RbCuCoF5 (Imma)

The starting structure is that of CsPdNiF5 (Imma), with Ni replaced by Co, Cs replaced by Rb, and Pd replaced by Cu.

Method
VASP relaxed the atoms and the lattice in PBE+U, with PBE PAW potentials (F, Co, Cu, Rb_sv), a 520 eV cutoff, Gaussian smearing of 0.05 eV, U = 3.32 eV on Co d and 5×5×5 k-points along the computed cell's own vectors. r2SCAN was run once at that geometry, with no U, from the same starting spins. The spins are collinear and spin–orbit coupling is left out, so no moment has an orbital part. An atom's moment is the part within a sphere round it, so the atoms' moments needn't add up to the cell's. In a test, such moments on V to Ni lay typically 0.2 to 0.4 μB from measured ordered moments. In a test, a search of spin orders like the one below ended with antiparallel spins for three in four known antiferromagnets, and with parallel ones for seven in eight ferromagnets.

Computing times, on virtual CPUs of a shared Intel Xeon server
Method | k-points | Work | Runs | Total CPU time
PBE+U (VASP) | 5×5×5 | 1 cell of 16 atoms, relaxed | 15 | 46 h
r2SCAN (VASP) | 5×5×5 | 1 cell of 16 atoms, fixed geometry | 1 | 2.3 h
A total includes any relaxation, mostly from another method's geometry, and further runs for band edges, spin states, other properties or references, whose cells and meshes can differ.

The PBE+U formation energy is against the pure elements, each relaxed by the same method but with no U on Co. It includes the fitted corrections of Wang et al. (2021) that the Materials Project uses: −0.462 eV for each F and −1.638 eV for each Co. In a test on known compounds, such values lay typically 0.05 eV per atom from measured enthalpies, and over 0.18 in one case of ten. It doesn't show whether the crystal is stable against other compounds.

Structure
The crystal is orthorhombic, Imma (No. 74), with a = 6.330 Å, b = 7.498 Å, c = 10.507 Å. These and the sites are of the conventional cell, and the computed one has 16 atoms.

Element | Site | Position | Spin moment in PBE+U (μB) | Spin moment in r2SCAN (μB)
F | 16j | 0.2395, 0.0708, 0.1222 | −0.05 | 0.04
F | 4e | 0, 3/4, 0.0773 | 0.05 | 0.09
Co | 4a | 0, 0, 0 | 2.75 | 2.86
Cu | 4c | 1/4, 1/4, 1/4 | −0.64 | 0.01
Rb | 4e | 0, 1/4, 0.6095 | 0.00 | 0.00

Results
Net spin moment of the 16-atom cell: PBE+U gives 4.00 μB, r2SCAN gives 6.31 μB
Formation energy: PBE+U gives −2.365 eV/atom
Volume: PBE+U gives 15.58 Å³ per atom

In PBE+U the state given has antiparallel spins that don't cancel, and a gap at the computed k-points. Its spins started with sizes of 4 μB on Co and 1 μB on Cu. The crystal was first relaxed from a start with parallel spins, and two other patterns of signs were then tried at that geometry. The lower lay 24 meV per atom of Co or Cu below the first state, so it was relaxed in its turn and is the one given. The first had parallel spins, with a net moment of 8.00 μB for this cell. An order that wasn't tried may lie lower. The same was done from low starting moments on Co, which ended 110 meV per atom higher, with up to 0.9 μB on Co. The relaxation kept the symmetry of the atoms and their starting spins. Any distortions of under 0.02 Å were then averaged out. r2SCAN reached another spin state than PBE+U did.